Relaxed structures: HfTiS2Se2

A uniaxial stress strained a sheet of HfTiS2Se2 along a shortest lattice vector. Positive strain is tensile. The atoms and the rest of the lattice relaxed, so that the only stress is the imposed one.

A sheet of HfTiS2Se2, +0.5% uniaxial strain along a shortest lattice vector, relaxed in r2SCAN (VASP):
6
Lattice="0 -6.229 0 3.6277 0 0 0 0 15.9818" pbc="T T F"
S 0 -2.015 6.497
S 1.814 -5.267 6.555
Hf 1.814 -3.111 7.841
Ti 0 -6.214 7.905
Se 0 -4.199 9.472
Se 1.814 -0.996 9.454

A sheet of HfTiS2Se2, +0.5% uniaxial strain along a shortest lattice vector, relaxed in PBEsol (VASP):
6
Lattice="0 -6.1027 0 3.5653 0 0 0 0 15.9818" pbc="T T F"
S 1.783 -5.174 6.544
S 0 -1.965 6.47
Hf 1.783 -3.042 7.833
Ti 0 -6.083 7.903
Se 0 -4.115 9.496
Se 1.783 -0.981 9.48

A sheet of HfTiS2Se2, +0.5% uniaxial strain along a shortest lattice vector, relaxed in PBE (CP2K):
6
Lattice="0 -6.2144 0 3.626 0 0 0 0 15.9818" pbc="T T F"
S 1.813 -5.261 6.542
S 0 -2.015 6.471
Hf 1.813 -3.092 7.831
Ti 0 -6.185 7.9
Se 0 -4.194 9.498
Se 1.813 -1.005 9.482

A sheet of HfTiS2Se2, +1% uniaxial strain along a shortest lattice vector, relaxed in r2SCAN (VASP):
6
Lattice="0 -6.2245 0 3.6458 0 0 0 0 15.9818" pbc="T T F"
S 0 -2.016 6.5
S 1.823 -5.266 6.559
Hf 1.823 -3.106 7.841
Ti 0 -6.207 7.905
Se 0 -4.195 9.469
Se 1.823 -0.995 9.452

A sheet of HfTiS2Se2, +1% uniaxial strain along a shortest lattice vector, relaxed in PBEsol (VASP):
6
Lattice="0 -6.0962 0 3.583 0 0 0 0 15.9818" pbc="T T F"
S 1.792 -5.172 6.548
S 0 -1.966 6.474
Hf 1.792 -3.037 7.833
Ti 0 -6.075 7.901
Se 0 -4.109 9.492
Se 1.792 -0.978 9.477

A sheet of HfTiS2Se2, +1% uniaxial strain along a shortest lattice vector, relaxed in PBE (CP2K):
6
Lattice="0 -6.2081 0 3.6441 0 0 0 0 15.9818" pbc="T T F"
S 1.822 -5.258 6.546
S 0 -2.016 6.475
Hf 1.822 -3.087 7.832
Ti 0 -6.178 7.898
Se 0 -4.188 9.495
Se 1.822 -1.002 9.48

A sheet of HfTiS2Se2, +1.5% uniaxial strain along a shortest lattice vector, relaxed in r2SCAN (VASP):
6
Lattice="0 -6.2182 0 3.6638 0 0 0 0 15.9818" pbc="T T F"
S 0 -2.017 6.504
S 1.832 -5.263 6.562
Hf 1.832 -3.102 7.84
Ti 0 -6.199 7.905
Se 1.832 -0.993 9.45
Se 0 -4.189 9.465

A sheet of HfTiS2Se2, +1.5% uniaxial strain along a shortest lattice vector, relaxed in PBEsol (VASP):
6
Lattice="0 -6.0922 0 3.6008 0 0 0 0 15.9818" pbc="T T F"
S 0 -1.968 6.477
S 1.8 -5.172 6.552
Hf 1.8 -3.033 7.833
Ti 0 -6.069 7.901
Se 0 -4.105 9.488
Se 1.8 -0.976 9.475

A sheet of HfTiS2Se2, +1.5% uniaxial strain along a shortest lattice vector, relaxed in PBE (CP2K):
6
Lattice="0 -6.2022 0 3.6621 0 0 0 0 15.9818" pbc="T T F"
S 1.831 -5.255 6.548
S 0 -2.017 6.478
Hf 1.831 -3.083 7.833
Ti 0 -6.172 7.896
Se 0 -4.183 9.492
Se 1.831 -0.999 9.478

A sheet of HfTiS2Se2, +1.5% uniaxial strain along a shortest lattice vector, other dimensions held, relaxed in r2SCAN (VASP):
6
Lattice="0 -6.237 0 3.6638 0 0 0 0 15.9818" pbc="T T F"
S 0 -2.022 6.507
S 1.832 -5.277 6.564
Hf 1.832 -3.112 7.841
Ti 0 -6.219 7.904
Se 1.832 -0.996 9.447
Se 0 -4.203 9.463

A sheet of HfTiS2Se2, +1.5% uniaxial strain along a shortest lattice vector, other dimensions held, relaxed in PBEsol (VASP):
6
Lattice="0 -6.1037 0 3.6008 0 0 0 0 15.9818" pbc="T T F"
S 0 -1.972 6.478
S 1.8 -5.181 6.553
Hf 1.8 -3.038 7.833
Ti 0 -6.079 7.902
Se 0 -4.114 9.487
Se 1.8 -0.98 9.473

A sheet of HfTiS2Se2, +1.5% uniaxial strain along a shortest lattice vector, other dimensions held, relaxed in PBE (CP2K):
6
Lattice="0 -6.222 0 3.6621 0 0 0 0 15.9818" pbc="T T F"
S 0 -2.022 6.481
S 1.831 -5.27 6.551
Hf 1.831 -3.094 7.832
Ti 0 -6.191 7.897
Se 0 -4.197 9.489
Se 1.831 -1.003 9.475
